Orthorhombic V2GaSn2 from first principles

The starting structure is Materials Project mp-640159.

Method
VASP relaxed the atoms and the lattice in PBE, with PBE PAW potentials (V_pv, Ga_d, Sn_d), a 520 eV cutoff, Gaussian smearing of 0.1 eV and 5×5×4 k-points along the computed cell's own vectors. The spins are collinear and spin–orbit coupling is left out, so no moment has an orbital part. An atom's moment is the part within a sphere round it, so the atoms' moments needn't add up to the cell's.

Computing times, on virtual CPUs of a shared Intel Xeon server
Method | k-points | Work | Runs | Total CPU time
PBE (VASP) | 5×5×4 | 1 cell of 20 atoms, relaxed | 5 | 10 h
A total includes any relaxation, mostly from another method's geometry, and further runs for band edges, spin states, other properties or references, whose cells and meshes can differ.

The PBE formation energy is against the pure elements, each relaxed by the same method, and has no fitted corrections. In a test on known compounds, such values lay typically 0.05 eV per atom from measured enthalpies, and over 0.18 in one case of ten. It doesn't show whether the crystal is stable against other compounds.

Structure
The crystal is orthorhombic (Cmce). Its 20-atom cell in extended XYZ format, in Å:
20
Lattice="2.8131 -9.4204 0 2.8131 9.4204 0 0 0 6.7684" pbc="T T T"
V 2.813 -1.39 3.201
V 2.813 1.39 3.567
V 2.813 8.031 0.183
V 4.22 -2.981 5.076
V 1.407 -2.981 5.076
V 4.22 2.981 1.692
V 2.813 -8.031 6.586
V 1.407 2.981 1.692
Ga 4.22 -0.332 5.076
Ga 4.22 0.332 1.692
Ga 1.407 0.332 1.692
Ga 1.407 -0.332 5.076
Sn 2.813 -4.18 2.866
Sn 2.813 2.095 6.242
Sn 2.813 4.18 3.902
Sn 2.813 5.241 0.518
Sn 2.813 -5.241 6.25
Sn 2.813 -7.325 3.911
Sn 2.813 -2.095 0.527
Sn 2.813 7.325 2.858

Spin moments in μB, in the same order of atoms:
PBE: 0.00 0.00 0.00 0.00 0.00 0.00 0.00 0.00 0.00 0.00 0.00 0.00 0.00 0.00 0.00 0.00 0.00 0.00 0.00 0.00

Results
Property | Method and value
Net spin moment of the 20-atom cell | PBE gives 0.00 μB
Formation energy | PBE gives −0.125 eV/atom
Volume | PBE gives 17.94 Å³ per atom

In PBE the state given has no atom with a moment of 0.1 μB or more, and no gap or one of under 0.1 eV. Its spins started with sizes of 2.5 μB on V. The crystal was first relaxed from a start with parallel spins, and two other patterns of signs were then tried at that geometry. Both ended with much the same moments as the first. An order that wasn't tried may lie lower. The relaxation kept the symmetry of the atoms and their starting spins. Any distortions of under 0.02 Å were then averaged out.

Experiment
The measured lattice constant a is 5.603 Å (Ye et al., 1990), while PBE gives 5.626 Å. The measured lattice constant b is 18.798 Å (Ye et al., 1990), while PBE gives 18.841 Å. The measured lattice constant c is 6.7191 Å (Ye et al., 1990), while PBE gives 6.768 Å.